Relaxed structures: TeO2

The amount of Na in TeO2 was varied, by putting it in place of one Te atom in cells of 24 and 12 atoms. In each cell the atoms and the lattice relaxed.

Na substituting for Te in TeO2 (P41212), 12.5% Na, relaxed in r2SCAN:
24
Lattice="-4.9596 4.9538 -0.2184 -4.8019 -4.7963 -0.0024 5.0405 -0.2347 7.3437" pbc="T T T"
O -1.539 1.522 -0.06
O -3.324 3.322 0.188
O -3.425 -1.374 0.351
Te -2.521 2.515 1.737
Te -2.573 -2.231 1.791
O -4.055 -3.711 1.882
O -1.081 -0.76 1.88
O -5.874 -0.829 2.066
O -3.978 1.075 2.07
O -3.566 3.569 2.979
Te -0.006 0 3.224
O -3.409 -1.387 3.273
O -1.62 1.608 3.454
Te -4.819 0.015 3.567
O -1.214 -3.588 4.15
O -3.676 0.709 4.936
O -0.71 3.661 4.935
Te -2.341 2.337 5.115
Te -2.133 -2.667 5.799
O -0.466 -1.397 5.793
O 1.393 0.472 5.785
O -1.346 1.338 6.358
Na -4.659 -0.145 6.961
Te 0.142 -0.14 7.057

Na substituting for Te in TeO2 (P41212), 12.5% Na, relaxed in PBEsol:
24
Lattice="-4.9637 4.9635 -0.181 -4.824 -4.8239 0.0001 5.0271 -0.2032 7.2079" pbc="T T T"
O -1.554 1.552 -0.001
O -3.344 3.341 0.146
O -3.428 -1.401 0.319
Te -2.52 2.516 1.706
Te -2.56 -2.269 1.783
O -4.036 -3.76 1.866
O -1.069 -0.792 1.867
O -5.9 -0.86 1.978
O -3.968 1.071 1.977
O -3.559 3.554 3.008
Te -0.002 -0.002 3.224
O -3.422 -1.408 3.268
O -1.612 1.609 3.404
Te -4.849 0.021 3.519
O -1.256 -3.572 4.016
O -3.712 0.739 4.895
O -0.744 3.708 4.896
Te -2.384 2.381 5.07
Te -2.193 -2.635 5.686
O -0.52 -1.363 5.658
O 1.36 0.515 5.66
O -1.392 1.389 6.35
Na -4.717 -0.111 6.89
Te 0.12 -0.124 6.977

Na substituting for Te in TeO2 (P41212), 25% Na, relaxed in r2SCAN:
{"group": "C2/m", "cell": {"a": 7.191, "b": 6.684, "c": 6.724, "beta": 94.59}, "sites": [["Na", "2a", 0, 0, 0], ["O", "4i", 0.1764, 0.5, 0.0309], ["O", "4i", 0.2295, 0.5, 0.459], ["O", "8j", 0.017, 0.1917, 0.2865], ["Te", "2c", 0, 0, 0.5], ["Te", "4i", 0.0225, 0.5, 0.2442]]}

Na substituting for Te in TeO2 (P41212), 25% Na, relaxed in PBEsol:
{"group": "C2/m", "cell": {"a": 7.126, "b": 6.71, "c": 6.711, "beta": 94.08}, "sites": [["Na", "2a", 0, 0, 0], ["O", "4i", 0.1774, 0.5, 0.029], ["O", "4i", 0.2231, 0.5, 0.4666], ["O", "8j", 0.0131, 0.1924, 0.2842], ["Te", "2c", 0, 0, 0.5], ["Te", "4i", 0.0157, 0.5, 0.2432]]}
